Relaxed structures: YZnPS

In YZnPS, every P atom was replaced by N, As or Sb. Each began in the structure of YZnPS, and the atoms and the lattice relaxed within its symmetry.

YZnPS (R-3m), relaxed in r2SCAN+D3(BJ) (our DFT code):
{"group": "R-3m", "cell": {"a": 4.009, "c": 37.323}, "sites": [["P", "6c", 0, 0, 0.3761], ["S", "6c", 0, 0, 0.2069], ["Y", "6c", 0, 0, 0.0941], ["Zn", "6c", 0, 0, 0.3092]]}

YZnPS (R-3m), relaxed in HSE06+D3(BJ) (our DFT code):
{"group": "R-3m", "cell": {"a": 3.992, "c": 36.189}, "sites": [["P", "6c", 0, 0, 0.3775], ["S", "6c", 0, 0, 0.2046], ["Y", "6c", 0, 0, 0.096], ["Zn", "6c", 0, 0, 0.3087]]}

YZnPS (R-3m), relaxed in LDA (CP2K):
{"group": "R-3m", "cell": {"a": 3.953, "c": 36.15}, "sites": [["P", "6c", 0, 0, 0.3774], ["S", "6c", 0, 0, 0.2048], ["Y", "6c", 0, 0, 0.0953], ["Zn", "6c", 0, 0, 0.3089]]}

YZnNS (R-3m), relaxed in rVV10 (our DFT code):
{"group": "R-3m", "cell": {"a": 3.74, "c": 35.779}, "sites": [["N", "6c", 0, 0, 0.3719], ["S", "6c", 0, 0, 0.2092], ["Y", "6c", 0, 0, 0.0843], ["Zn", "6c", 0, 0, 0.3115]]}

YZnNS (R-3m), relaxed in HSE06+D3(BJ) (our DFT code):
{"group": "R-3m", "cell": {"a": 3.643, "c": 34.903}, "sites": [["N", "6c", 0, 0, 0.3717], ["S", "6c", 0, 0, 0.2081], ["Y", "6c", 0, 0, 0.0845], ["Zn", "6c", 0, 0, 0.3111]]}

YZnNS (R-3m), relaxed in LDA (CP2K):
{"group": "R-3m", "cell": {"a": 3.612, "c": 34.908}, "sites": [["N", "6c", 0, 0, 0.3716], ["S", "6c", 0, 0, 0.2085], ["Y", "6c", 0, 0, 0.0837], ["Zn", "6c", 0, 0, 0.311]]}

YZnAsS (R-3m), relaxed in rVV10 (our DFT code):
{"group": "R-3m", "cell": {"a": 4.311, "c": 33.785}, "sites": [["As", "6c", 0, 0, 0.3838], ["S", "6c", 0, 0, 0.1973], ["Y", "6c", 0, 0, 0.1091], ["Zn", "6c", 0, 0, 0.3061]]}

YZnAsS (R-3m), relaxed in HSE06+D3(BJ) (our DFT code):
{"group": "R-3m", "cell": {"a": 4.21, "c": 32.752}, "sites": [["As", "6c", 0, 0, 0.3835], ["S", "6c", 0, 0, 0.1969], ["Y", "6c", 0, 0, 0.1085], ["Zn", "6c", 0, 0, 0.3057]]}

YZnAsS (R-3m), relaxed in LDA (CP2K):
{"group": "R-3m", "cell": {"a": 4.191, "c": 32.523}, "sites": [["As", "6c", 0, 0, 0.3839], ["S", "6c", 0, 0, 0.1965], ["Y", "6c", 0, 0, 0.1087], ["Zn", "6c", 0, 0, 0.3058]]}

YZnSbS (R-3m), relaxed in rVV10 (our DFT code):
{"group": "R-3m", "cell": {"a": 4.493, "c": 34.786}, "sites": [["S", "6c", 0, 0, 0.1967], ["Sb", "6c", 0, 0, 0.387], ["Y", "6c", 0, 0, 0.1155], ["Zn", "6c", 0, 0, 0.3058]]}

YZnSbS (R-3m), relaxed in HSE06+D3(BJ) (our DFT code):
{"group": "R-3m", "cell": {"a": 4.377, "c": 33.802}, "sites": [["S", "6c", 0, 0, 0.1964], ["Sb", "6c", 0, 0, 0.3867], ["Y", "6c", 0, 0, 0.1144], ["Zn", "6c", 0, 0, 0.3059]]}

YZnSbS (R-3m), relaxed in LDA (CP2K):
{"group": "R-3m", "cell": {"a": 4.361, "c": 33.611}, "sites": [["S", "6c", 0, 0, 0.1963], ["Sb", "6c", 0, 0, 0.387], ["Y", "6c", 0, 0, 0.1147], ["Zn", "6c", 0, 0, 0.306]]}

YZnAsS (R-3m), held on the lattice of YZnPS, relaxed in r2SCAN+D3(BJ) (our DFT code):
{"group": "R-3m", "cell": {"a": 4.009, "c": 37.313}, "sites": [["As", "6c", 0, 0, 0.3787], ["S", "6c", 0, 0, 0.2039], ["Y", "6c", 0, 0, 0.0976], ["Zn", "6c", 0, 0, 0.3097]]}

YZnAsS (R-3m), held on the lattice of YZnPS, relaxed in rVV10 (our DFT code):
{"group": "R-3m", "cell": {"a": 4.063, "c": 37.395}, "sites": [["As", "6c", 0, 0, 0.3801], ["S", "6c", 0, 0, 0.2025], ["Y", "6c", 0, 0, 0.0995], ["Zn", "6c", 0, 0, 0.3095]]}

YZnAsS (R-3m), held on the lattice of YZnPS, relaxed in HSE06+D3(BJ) (our DFT code):
{"group": "R-3m", "cell": {"a": 3.992, "c": 36.192}, "sites": [["As", "6c", 0, 0, 0.38], ["S", "6c", 0, 0, 0.2019], ["Y", "6c", 0, 0, 0.0995], ["Zn", "6c", 0, 0, 0.3093]]}

YZnAsS (R-3m), held on the lattice of YZnPS, relaxed in LDA (CP2K):
{"group": "R-3m", "cell": {"a": 3.953, "c": 36.147}, "sites": [["As", "6c", 0, 0, 0.3802], ["S", "6c", 0, 0, 0.2018], ["Y", "6c", 0, 0, 0.099], ["Zn", "6c", 0, 0, 0.3097]]}
